Relaxed structures from a DFT study of Ge on Si's site in Si3N4 (P63/m)

They can include metastable forms and reference structures, such as a clean host or a free molecule. Learned potentials proposed many of the starting structures, and made any amorphous part.

A periodic cell (GeN48Si35), relaxed in r2SCAN:
84
Lattice="3.8028 -6.5866 5.8122 -7.6055 0 5.8122 -3.8028 -6.5866 -5.8122" pbc="T T T"
N -2.782 -8.758 -2.179
N -6.217 -6.4 -2.164
N -2.417 -4.602 -2.181
N -1.068 -11.026 -0.818
Si -3.587 -9.269 -0.729
N -5.17 -8.558 -0.722
N -9 -6.799 -0.733
N -1.425 -6.776 -0.732
Si -6.217 -5.44 -0.72
Si -1.587 -5.053 -0.726
N -4.81 -4.427 -0.702
N -1.372 -1.965 -0.732
Ge -0.237 -10.494 0.727
N -7.601 -8.782 0.723
N -2.768 -8.777 0.726
N 0.012 -8.683 0.728
Si -6.009 -8.11 0.729
Si -8.98 -7.738 0.727
Si -1.398 -7.708 0.727
N -6.193 -6.386 0.733
N -2.416 -4.602 0.73
Si -4.005 -3.912 0.738
N -3.799 -2.196 0.725
Si -2.207 -1.519 0.724
Si -2.455 -12.04 2.196
Si -5.405 -11.659 2.173
N -3.818 -10.982 2.174
Si -3.588 -9.269 2.181
N -5.172 -8.559 2.181
N -8.998 -6.798 2.187
N -1.43 -6.777 2.186
Si -6.214 -5.437 2.183
Si 1.382 -5.425 2.174
Si -9.173 -5.074 2.191
Si -1.589 -5.054 2.185
N -7.587 -4.391 2.191
N -4.813 -4.417 2.182
N 0.004 -4.383 2.181
Si -7.387 -2.675 2.18
Si 0.215 -2.667 2.179
N -1.371 -1.966 2.179
N -1.066 -11.031 2.271
N -6.229 -11.207 3.63
Si -7.814 -10.501 3.603
N -7.6 -8.786 3.64
N -2.782 -8.763 3.631
N -0.004 -8.791 3.629
Si -6.007 -8.109 3.635
Si 1.588 -8.115 3.625
Si -8.982 -7.743 3.639
Si -1.381 -7.742 3.629
N -6.192 -6.384 3.636
N 1.379 -6.395 3.614
N -2.428 -4.61 3.635
Si -4.011 -3.911 3.629
N -6.581 -2.172 3.632
N -3.798 -2.201 3.625
Si -2.207 -1.531 3.637
Si -5.175 -1.159 3.628
Si -0.209 -10.507 3.663
Si -5.373 -11.663 5.073
N -3.787 -10.98 5.074
Si -3.585 -9.264 5.085
N -5.167 -8.555 5.086
N -1.41 -6.795 5.084
Si 1.347 -5.452 5.069
Si -6.22 -5.422 5.079
Si -1.602 -5.071 5.086
N -7.6 -4.383 5.087
N -4.822 -4.401 5.075
N -0.015 -4.395 5.087
Si -7.39 -2.666 5.084
N -6.16 -11.226 6.538
N -2.777 -8.768 6.538
Si -5.99 -8.078 6.536
Si -1.378 -7.745 6.536
N -6.174 -6.36 6.532
N 1.406 -6.38 6.538
N -2.439 -4.624 6.535
Si -4.016 -3.909 6.526
N -6.584 -2.166 6.538
N -5.168 -8.553 7.988
N -1.406 -6.796 7.987
N -4.822 -4.407 7.972

A periodic cell (GeN48Si35, charge +2), relaxed in r2SCAN:
84
Lattice="3.8028 -6.5866 5.8122 -7.6055 0 5.8122 -3.8028 -6.5866 -5.8122" pbc="T T T"
N -2.782 -8.771 -2.178
N -2.416 -4.536 -2.183
N -6.268 -6.427 -2.144
N -1.159 -11.079 -0.869
Si -3.629 -9.305 -0.77
N -1.506 -6.733 -0.756
N -5.17 -8.547 -0.713
N -9.045 -6.73 -0.701
Si -6.221 -5.446 -0.718
Si -1.583 -4.971 -0.742
N -4.81 -4.431 -0.715
N -1.356 -1.973 -0.73
Ge -0.562 -10.586 0.723
N -2.772 -8.803 0.718
Si -6.027 -8.107 0.733
Si -8.992 -7.707 0.734
Si -1.973 -7.327 0.722
N -6.205 -6.384 0.735
N -2.451 -4.671 0.735
Si -4.035 -3.915 0.739
N -3.777 -2.21 0.709
Si -2.194 -1.532 0.722
N -7.625 -8.773 0.75
Si -2.544 -12.101 2.219
N -3.859 -10.999 2.163
Si -3.619 -9.309 2.214
N -5.164 -8.541 2.178
N -9.054 -6.739 2.18
N -1.49 -6.743 2.197
Si 1.352 -5.466 2.166
Si -6.223 -5.436 2.183
Si -9.155 -5.004 2.22
Si -1.594 -4.984 2.218
N -7.574 -4.364 2.198
N -4.824 -4.421 2.188
N 0.003 -4.383 2.178
Si -7.284 -2.663 2.207
Si 0.22 -2.665 2.173
N -1.376 -1.984 2.185
N -1.134 -11.107 2.315
N 0.023 -8.787 3.523
N -6.252 -11.163 3.621
Si -7.85 -10.491 3.599
Si -0.227 -10.492 3.65
N -2.708 -8.819 3.589
Si -5.987 -8.088 3.641
Si 1.631 -8.118 3.612
Si -1.354 -7.755 3.617
Si -9.003 -7.731 3.623
N -6.253 -6.382 3.627
N 1.298 -6.423 3.602
N -2.453 -4.588 3.648
Si -4.052 -3.908 3.648
Si -2.22 -1.548 3.644
N -7.609 -8.764 3.711
N -6.511 -2.201 3.675
N -3.81 -2.199 3.658
Si -5.164 -1.128 3.66
Si -5.361 -11.592 5.032
N -4.986 -8.414 5.019
Si 1.249 -5.507 5.045
N -3.771 -10.958 5.061
Si -3.491 -9.256 5.067
N -1.404 -6.807 5.072
Si -6.246 -5.462 5.087
Si -1.654 -5.086 5.094
N -7.595 -4.38 5.111
N -4.848 -4.441 5.093
N -0.065 -4.409 5.094
Si -7.362 -2.661 5.097
N -6.157 -10.996 6.532
N -6.752 -9.552 6.528
N -2.703 -8.802 6.538
Si -5.734 -8.122 6.534
Si -1.345 -7.743 6.54
N -6.275 -6.474 6.531
N 1.365 -6.397 6.536
N -2.479 -4.632 6.535
Si -4.052 -3.91 6.53
N -6.577 -2.156 6.551
N -4.978 -8.412 8.044
N -1.403 -6.792 7.998
Si -1.65 -5.076 7.976
N -4.851 -4.433 7.97

A periodic cell (GeN48Si35, charge -2), relaxed in r2SCAN:
84
Lattice="3.8028 -6.5866 5.8122 -7.6055 0 5.8122 -3.8028 -6.5866 -5.8122" pbc="T T T"
N -2.796 -8.747 -2.179
N -6.298 -6.406 -2.154
N -2.379 -4.573 -2.204
N -1.059 -11.16 -0.776
Si -3.597 -9.238 -0.716
N -5.194 -8.542 -0.731
N -8.985 -6.775 -0.727
N -1.459 -6.766 -0.737
Si -6.186 -5.428 -0.731
Si -1.59 -5.055 -0.739
N -4.767 -4.448 -0.743
N -1.381 -1.939 -0.729
Ge -0.129 -12.108 0.725
N -7.609 -8.766 0.722
N -2.821 -8.717 0.724
N 0.005 -8.665 0.736
Si -6.019 -8.093 0.732
Si -1.339 -7.761 0.726
Si -8.989 -7.717 0.734
N -6.181 -6.368 0.733
N -2.402 -4.575 0.721
Si -3.995 -3.911 0.703
N -3.813 -2.193 0.723
Si -2.231 -1.496 0.719
Si -2.502 -12.012 2.21
Si -5.426 -11.632 2.195
N -1.045 -11.167 2.234
N -3.847 -10.946 2.184
Si -3.599 -9.235 2.169
N -5.195 -8.545 2.186
N -8.978 -6.779 2.196
N -1.473 -6.767 2.186
Si -6.186 -5.426 2.188
Si 1.391 -5.426 2.173
Si -1.592 -5.061 2.176
Si -9.107 -5.028 2.176
N -7.526 -4.359 2.213
N -4.784 -4.419 2.167
N -0.001 -4.377 2.179
Si 0.209 -2.664 2.178
Si -7.387 -2.639 2.184
N -1.38 -1.943 2.173
Si -0.205 -10.532 3.551
N -7.617 -8.79 3.643
N -0.022 -8.806 3.641
N -2.785 -8.748 3.621
Si 1.561 -8.12 3.606
Si -1.378 -7.736 3.611
N -6.182 -6.376 3.638
N 1.286 -6.41 3.599
N -2.431 -4.588 3.631
Si -4.012 -3.899 3.625
N -3.815 -2.192 3.61
N -6.583 -2.147 3.646
Si -2.23 -1.516 3.631
Si -5.181 -1.133 3.637
N -6.21 -11.183 3.664
Si -7.827 -10.518 3.72
Si -6.027 -8.113 3.656
Si -8.983 -7.734 3.65
Si 1.294 -5.434 5.046
Si -5.308 -11.611 5.098
N -3.726 -10.947 5.062
Si -3.584 -9.229 5.081
N -5.156 -8.535 5.085
N -1.435 -6.78 5.077
Si -6.21 -5.417 5.093
Si -1.621 -5.055 5.086
N -7.599 -4.376 5.087
N -4.819 -4.378 5.076
N -0.049 -4.361 5.075
Si -7.4 -2.657 5.09
N -6.042 -11.149 6.543
N -2.772 -8.745 6.539
Si -6.075 -8.119 6.539
Si -1.376 -7.723 6.534
N 1.227 -6.376 6.538
N -6.108 -6.334 6.532
N -2.453 -4.611 6.544
N -6.563 -2.197 6.542
Si -4.034 -3.895 6.558
N -5.154 -8.525 7.996
N -1.43 -6.774 7.993
N -4.813 -4.397 8.021

A periodic cell (GeN48Si35, charge -1, atomic moments summing to 0.7 μB), relaxed in r2SCAN:
84
Lattice="3.8028 -6.5866 5.8122 -7.6055 0 5.8122 -3.8028 -6.5866 -5.8122" pbc="T T T"
N -2.791 -8.741 -2.181
N -2.401 -4.593 -2.163
N -6.26 -6.421 -2.141
Si -4.012 -3.932 -2.082
N -1.131 -11.015 -0.999
Si -3.578 -9.277 -0.728
N -5.168 -8.565 -0.722
N -9.006 -6.792 -0.737
N -1.422 -6.777 -0.728
Si -6.209 -5.437 -0.714
Si -1.575 -5.054 -0.718
N -1.37 -1.956 -0.731
N -4.79 -4.448 -0.631
Ge -0.333 -10.57 0.728
N -7.599 -8.776 0.702
N -2.77 -8.771 0.727
N 0.011 -8.695 0.731
Si -6.005 -8.107 0.727
Si -8.978 -7.725 0.725
Si -1.377 -7.723 0.728
N -6.202 -6.388 0.743
N -2.393 -4.594 0.745
N -3.791 -2.192 0.742
Si -2.202 -1.495 0.726
Si -3.985 -3.913 0.771
Si -2.454 -12.032 2.228
Si -5.408 -11.656 2.168
N -3.829 -10.986 2.166
Si -3.582 -9.277 2.18
N -5.169 -8.558 2.176
N -9 -6.79 2.188
N -1.428 -6.783 2.189
Si -6.212 -5.435 2.187
Si 1.4 -5.426 2.164
Si -9.176 -5.059 2.181
Si -1.568 -5.062 2.191
N -7.577 -4.387 2.208
N -4.805 -4.425 2.197
N 0.019 -4.38 2.184
Si -7.389 -2.674 2.182
Si 0.217 -2.661 2.18
N -1.371 -1.961 2.181
N -1.127 -11.033 2.455
Si -7.816 -10.498 3.54
N -6.222 -11.196 3.617
N -7.599 -8.778 3.606
N -2.793 -8.747 3.632
Si -6.007 -8.111 3.632
Si 1.579 -8.124 3.619
Si -1.378 -7.75 3.631
Si -8.982 -7.739 3.637
N -6.189 -6.384 3.637
N 1.345 -6.416 3.587
N -2.417 -4.609 3.633
Si -4.002 -3.916 3.627
N -6.579 -2.169 3.633
N -3.801 -2.209 3.621
Si -2.212 -1.534 3.642
Si -5.172 -1.155 3.63
N -0.005 -8.8 3.666
Si 1.354 -5.444 5.032
Si -5.375 -11.647 5.081
N -3.774 -10.974 5.063
Si -3.588 -9.26 5.082
N -5.169 -8.555 5.084
N -1.41 -6.799 5.087
Si -6.213 -5.425 5.081
Si -1.596 -5.075 5.084
N -7.589 -4.38 5.095
N -4.818 -4.403 5.055
N -0.023 -4.399 5.082
Si -7.39 -2.661 5.085
N -6.128 -11.203 6.538
N -2.778 -8.767 6.539
Si -6.011 -8.093 6.534
Si -1.376 -7.748 6.538
N -6.161 -6.363 6.523
N 1.413 -6.358 6.535
N -2.436 -4.626 6.522
Si -4.006 -3.905 6.49
N -6.583 -2.158 6.538
N -4.81 -4.408 7.905
N -5.168 -8.557 7.986
N -1.409 -6.796 7.986

A periodic cell (GeN48Si35, charge +1, atomic moments summing to 0.6 μB), relaxed in r2SCAN:
84
Lattice="3.8028 -6.5866 5.8122 -7.6055 0 5.8122 -3.8028 -6.5866 -5.8122" pbc="T T T"
N -2.813 -8.761 -2.18
N -6.211 -6.406 -2.178
N -2.418 -4.562 -2.186
N -1.17 -10.968 -0.795
Si -3.68 -9.302 -0.781
N -5.223 -8.568 -0.73
N -1.503 -6.76 -0.744
N -9.033 -6.749 -0.704
Si -6.193 -5.44 -0.738
Si -1.607 -5.011 -0.725
N -4.794 -4.415 -0.734
N -1.356 -1.977 -0.724
Ge -0.816 -9.99 0.724
N -2.912 -8.776 0.716
Si -6.048 -8.11 0.726
Si -9.006 -7.719 0.734
Si -1.64 -7.596 0.72
N -6.192 -6.384 0.722
N -2.431 -4.599 0.733
Si -4.018 -3.905 0.726
N -3.788 -2.196 0.704
Si -2.201 -1.523 0.721
N -7.64 -8.782 0.751
Si -2.487 -12.05 2.192
N -3.866 -11.003 2.167
N -1.146 -10.98 2.243
Si -3.666 -9.304 2.22
N -5.217 -8.565 2.182
N -9.045 -6.756 2.179
N -1.48 -6.764 2.182
Si 1.356 -5.474 2.178
Si -6.207 -5.442 2.179
Si -9.154 -5.021 2.212
Si -1.609 -5.02 2.192
N -7.559 -4.384 2.224
N -4.813 -4.421 2.177
N -0.003 -4.403 2.178
Si -7.284 -2.684 2.216
Si 0.205 -2.682 2.172
N -1.385 -1.992 2.178
N 0.032 -8.767 3.519
N -6.257 -11.179 3.636
Si -7.856 -10.5 3.646
Si -0.219 -10.487 3.605
N -2.73 -8.8 3.581
Si -6.005 -8.095 3.648
Si 1.643 -8.1 3.626
Si -9.021 -7.731 3.625
Si -1.365 -7.746 3.615
N -6.233 -6.388 3.626
N 1.357 -6.399 3.634
N -2.456 -4.611 3.64
Si -4.046 -3.917 3.645
N -3.817 -2.201 3.644
Si -2.232 -1.535 3.621
N -7.623 -8.765 3.73
N -6.514 -2.22 3.685
Si -5.176 -1.14 3.661
Si -5.357 -11.607 5.049
N -3.753 -10.972 5.032
N -4.985 -8.422 5.013
Si -3.491 -9.27 5.061
N -1.425 -6.814 5.076
Si -6.251 -5.478 5.092
Si 1.302 -5.461 5.075
Si -1.652 -5.095 5.09
N -7.607 -4.407 5.117
N -4.85 -4.45 5.098
N -0.07 -4.414 5.087
Si -7.375 -2.688 5.102
N -6.052 -11.004 6.537
N -6.648 -9.696 6.535
N -2.71 -8.819 6.54
Si -5.73 -8.182 6.543
Si -1.358 -7.746 6.542
N -6.274 -6.51 6.54
N 1.366 -6.392 6.538
N -2.479 -4.64 6.537
Si -4.052 -3.919 6.542
N -6.586 -2.173 6.552
N -1.432 -6.803 8.003
Si -1.653 -5.086 7.986
N -4.848 -4.437 7.987
N -4.966 -8.413 8.061

A periodic cell (GeN96Si71), relaxed in r2SCAN:
168
Lattice="0 13.1731 0 11.4083 6.5866 0 -3.8028 6.5866 -11.6244" pbc="T T T"
N -2.36 8.529 -10.898
N 1.017 10.993 -10.899
N 3.801 10.982 -10.896
Si -2.194 11.69 -10.899
Si 5.392 11.66 -10.898
Si 2.416 12.015 -10.899
N -2.372 13.409 -10.9
N 5.206 13.387 -10.898
N 1.359 15.136 -10.9
Si -0.217 15.854 -10.901
Ge 7.369 15.854 -10.898
N -2.79 17.596 -10.898
N 0 17.568 -10.898
N 4.83 17.572 -10.897
N 7.612 17.665 -10.897
Si 1.591 18.243 -10.896
Si -1.381 18.608 -10.898
Si 6.204 18.64 -10.896
N 1.414 19.968 -10.895
N 5.182 21.743 -10.895
Si 3.595 22.438 -10.893
N -1.401 6.373 -9.436
Si -1.572 8.096 -9.432
N 0.013 8.781 -9.431
N 2.792 8.76 -9.442
Si 0.21 10.498 -9.444
N -1.372 11.21 -9.448
N 6.227 11.213 -9.442
N 2.386 12.964 -9.447
Si -2.421 14.342 -9.444
Si 5.148 14.313 -9.426
Si 2.195 14.688 -9.448
N 6.54 15.319 -9.354
N -1.022 15.363 -9.445
N 3.782 15.366 -9.447
Si 4.009 17.08 -9.443
N 2.428 17.791 -9.444
N 6.17 19.569 -9.436
Si 1.391 20.914 -9.441
Si 6.011 21.293 -9.439
N 7.603 21.965 -9.443
Si 7.813 23.681 -9.443
Si -1.38 5.428 -7.986
N -2.425 8.554 -7.987
Si 3.591 9.259 -7.987
N 1.015 10.997 -7.991
N 3.795 10.973 -7.991
Si 5.386 11.648 -7.986
Si -2.215 11.654 -7.997
Si 2.417 12.016 -7.992
N -2.399 13.38 -7.999
N 5.179 13.366 -7.975
N 1.368 15.138 -7.993
Si -0.211 15.849 -7.995
Si 7.393 15.841 -7.956
N 0.002 17.563 -7.986
N 4.814 17.584 -7.991
N 7.6 17.56 -7.992
Si 1.593 18.241 -7.99
Si 6.217 18.604 -7.992
N 1.415 19.965 -7.989
N 5.178 21.74 -7.985
N 8.621 24.174 -7.989
N -1.41 6.378 -6.533
Si 1.381 7.74 -6.536
Si -1.591 8.102 -6.533
N -0.001 8.78 -6.534
N 2.783 8.759 -6.537
Si 0.206 10.497 -6.539
Si 7.812 10.498 -6.538
N -1.379 11.202 -6.543
N 6.227 11.202 -6.536
N 2.388 12.964 -6.54
Si 5.179 14.323 -6.528
Si 2.21 14.689 -6.544
N -1.022 15.347 -6.548
N 6.587 15.337 -6.512
N 3.801 15.368 -6.541
Si 4.01 17.084 -6.537
N 2.425 17.788 -6.536
N 6.192 19.552 -6.538
Si 8.984 20.914 -6.545
Si 6.012 21.278 -6.536
N 7.603 21.954 -6.539
N -0.002 4.387 -5.086
Si 1.589 5.065 -5.084
Si -1.384 5.428 -5.082
N 1.408 6.79 -5.084
N 5.175 8.554 -5.084
Si 3.591 9.258 -5.086
N 1.014 10.997 -5.087
N 3.799 10.975 -5.087
N 8.621 10.996 -5.085
Si 5.391 11.651 -5.082
Si 2.417 12.015 -5.088
N 5.207 13.375 -5.077
N 1.375 15.141 -5.093
N 8.981 15.14 -5.08
Si -0.211 15.843 -5.1
Si 7.396 15.843 -5.069
N 4.817 17.582 -5.085
N 7.602 17.56 -5.082
Si 9.193 18.237 -5.09
Si 6.22 18.601 -5.086
N 9.01 19.961 -5.096
N -1.02 15.338 -3.658
N 2.424 4.617 -3.63
N 6.19 6.378 -3.634
Si 1.38 7.741 -3.633
Si 6.011 8.102 -3.632
N -0.001 8.781 -3.631
N 2.781 8.762 -3.635
N 7.602 8.781 -3.634
Si 0.206 10.498 -3.634
Si 7.812 10.498 -3.633
N 6.228 11.201 -3.631
N 2.393 12.965 -3.637
N 9.995 12.966 -3.63
Si 5.183 14.327 -3.627
Si 2.211 14.69 -3.639
Si 9.817 14.691 -3.629
N 6.586 15.344 -3.622
N 3.801 15.367 -3.636
Si 4.009 17.084 -3.632
N 10.03 17.788 -3.636
Si 8.98 20.91 -3.645
Si -0.213 2.668 -2.215
N -0.006 4.388 -2.179
Si 1.587 5.068 -2.177
Si 6.22 5.43 -2.182
N 1.404 6.794 -2.177
N 5.17 8.551 -2.183
Si 3.591 9.264 -2.185
N 1.015 11.002 -2.183
N 3.805 10.977 -2.186
N 8.616 10.998 -2.179
Si 5.396 11.654 -2.178
Si 2.423 12.015 -2.185
Si 10.019 12.018 -2.176
N 5.217 13.378 -2.175
N 1.378 15.143 -2.185
N 8.982 15.154 -2.18
Si 7.394 15.845 -2.174
N 4.819 17.584 -2.182
N 7.599 17.56 -2.177
Si 9.188 18.235 -2.185
N 8.982 19.953 -2.197
N 10.341 8.734 -0.818
Si 4.013 3.911 -0.729
N 2.431 4.624 -0.726
N 6.189 6.378 -0.727
Si 8.95 7.726 -0.746
Si 1.382 7.756 -0.731
Si 5.997 8.101 -0.727
N -0.002 8.792 -0.728
N 2.781 8.777 -0.733
N 7.584 8.78 -0.727
Si 0.207 10.509 -0.728
Si 7.812 10.494 -0.727
N 6.23 11.205 -0.723
N 2.403 12.961 -0.735
N 9.972 12.983 -0.733
Si 5.193 14.328 -0.725
Si 2.231 14.684 -0.74
Si 9.814 14.706 -0.727
N 6.595 15.347 -0.72
N 3.816 15.368 -0.74
N 10.03 17.799 -0.729

A periodic cell (GeN96Si71, charge -2), relaxed in r2SCAN:
168
Lattice="0 13.1731 0 11.4083 6.5866 0 -3.8028 6.5866 -11.6244" pbc="T T T"
N -2.241 8.602 -10.895
N 1.031 10.999 -10.898
N 3.795 10.969 -10.898
Si -2.273 11.624 -10.896
Si 5.374 11.673 -10.899
Si 2.423 12.022 -10.898
N -2.304 13.412 -10.899
N 5.023 13.375 -10.899
Ge 7.48 14.212 -10.896
N 1.337 15.13 -10.896
Si -0.235 15.859 -10.892
N -2.763 17.552 -10.897
N -0.007 17.57 -10.897
N 4.782 17.609 -10.9
N 7.614 17.658 -10.894
Si 1.584 18.24 -10.897
Si -1.386 18.62 -10.895
Si 6.269 18.557 -10.899
N 1.428 19.966 -10.897
N 5.198 21.746 -10.9
Si 3.613 22.427 -10.901
Si -1.508 8.134 -9.45
Si -2.415 14.326 -9.455
Si 4.006 17.09 -9.458
N -1.369 6.383 -9.43
N 0.075 8.797 -9.41
Si 0.216 10.517 -9.443
N -1.351 11.218 -9.44
N 6.221 11.22 -9.446
N 2.363 12.965 -9.438
Si 5.098 14.322 -9.413
Si 2.172 14.69 -9.44
N 6.553 15.176 -9.396
N -1.028 15.373 -9.424
N 3.745 15.382 -9.432
N 2.41 17.787 -9.441
N 6.142 19.557 -9.436
Si 1.418 20.909 -9.44
Si 6.016 21.265 -9.446
N 2.823 21.912 -9.447
N 7.604 21.958 -9.439
Si 7.809 23.675 -9.448
Si 7.387 15.806 -8.073
Si -1.384 5.434 -7.988
N -2.397 8.566 -8.01
Si 3.598 9.249 -7.989
N 1.022 11 -7.979
N 3.787 10.96 -7.991
Si -2.227 11.636 -8.015
Si 5.372 11.645 -7.989
Si 2.418 12.018 -7.984
N 5.092 13.342 -7.962
N -2.409 13.372 -7.997
N 1.354 15.134 -7.975
Si -0.221 15.853 -7.974
N 7.593 17.537 -7.984
N -0.005 17.566 -7.971
N 4.809 17.573 -7.995
Si 1.587 18.232 -7.986
Si 6.222 18.587 -8.012
N 1.424 19.958 -7.985
N 5.186 21.741 -7.987
N 8.615 24.177 -7.99
Si -1.597 8.106 -6.552
N 6.598 15.321 -6.556
N -1.411 6.379 -6.532
Si 1.378 7.735 -6.535
N 0.001 8.778 -6.53
N 2.784 8.75 -6.537
Si 0.2 10.497 -6.54
Si 7.81 10.496 -6.539
N -1.384 11.2 -6.543
N 6.224 11.201 -6.539
N 2.375 12.965 -6.528
Si 5.181 14.321 -6.541
Si 2.203 14.69 -6.527
N -1.03 15.345 -6.525
N 3.796 15.364 -6.53
Si 4.008 17.078 -6.544
N 2.421 17.781 -6.532
N 6.189 19.543 -6.545
Si 8.981 20.904 -6.545
Si 6.013 21.267 -6.543
N 7.601 21.952 -6.539
N -0.009 4.382 -5.08
Si 1.584 5.056 -5.076
Si -1.386 5.426 -5.08
N 1.405 6.784 -5.083
N 5.172 8.551 -5.091
Si 3.587 9.255 -5.087
N 1.01 10.994 -5.083
N 3.795 10.973 -5.089
N 8.616 10.996 -5.084
Si 5.387 11.653 -5.086
Si 2.411 12.016 -5.08
N 5.205 13.374 -5.08
N 1.37 15.142 -5.074
N 8.983 15.14 -5.092
Si -0.221 15.835 -5.06
Si 7.392 15.834 -5.109
N 4.813 17.576 -5.089
N 7.598 17.555 -5.086
Si 9.189 18.235 -5.093
Si 6.216 18.595 -5.095
N 9.003 19.959 -5.092
N -1.01 2.149 -3.612
N 2.421 4.612 -3.627
N 6.179 6.375 -3.645
Si 1.373 7.73 -3.626
Si 6.007 8.099 -3.638
N -0.002 8.779 -3.635
N 2.773 8.759 -3.638
N 7.596 8.777 -3.643
Si 0.203 10.497 -3.63
Si 7.811 10.491 -3.629
N 6.223 11.193 -3.636
N 2.388 12.967 -3.632
N 9.993 12.958 -3.629
Si 5.185 14.326 -3.632
Si 2.204 14.696 -3.616
Si 9.815 14.683 -3.638
N 6.591 15.338 -3.644
N 3.802 15.363 -3.638
Si 4.005 17.082 -3.631
N 10.027 17.789 -3.635
Si 8.982 20.907 -3.634
N -0.013 4.365 -2.184
Si 1.576 5.046 -2.155
Si 6.221 5.429 -2.189
N 1.403 6.785 -2.175
N 5.156 8.546 -2.192
Si 3.582 9.265 -2.188
N 1.009 11.003 -2.178
N 3.798 10.977 -2.198
N 8.612 10.989 -2.18
Si 5.39 11.649 -2.182
Si 2.418 12.02 -2.178
Si 10.026 12.003 -2.162
N 5.227 13.373 -2.183
N 1.404 15.149 -2.157
N 8.991 15.155 -2.191
Si 7.402 15.835 -2.192
N 7.59 17.547 -2.181
N 4.824 17.587 -2.191
Si 9.174 18.231 -2.186
N 8.894 19.928 -2.212
Si -0.22 2.633 -2.095
Si 8.901 7.736 -0.761
N 10.354 8.591 -0.772
N 3.876 15.383 -0.758
Si 4.018 3.931 -0.727
N 2.45 4.632 -0.729
N 6.166 6.378 -0.735
Si 1.387 7.74 -0.716
Si 5.975 8.102 -0.727
N -0.002 8.785 -0.734
N 2.775 8.787 -0.738
N 7.548 8.795 -0.742
Si 0.202 10.501 -0.72
Si 7.809 10.504 -0.716
N 6.212 11.2 -0.729
N 2.433 12.969 -0.737
N 9.945 12.971 -0.738
Si 5.221 14.324 -0.73
Si 2.293 14.721 -0.715
Si 9.818 14.679 -0.731
N 6.626 15.326 -0.73
N 10.024 17.807 -0.727
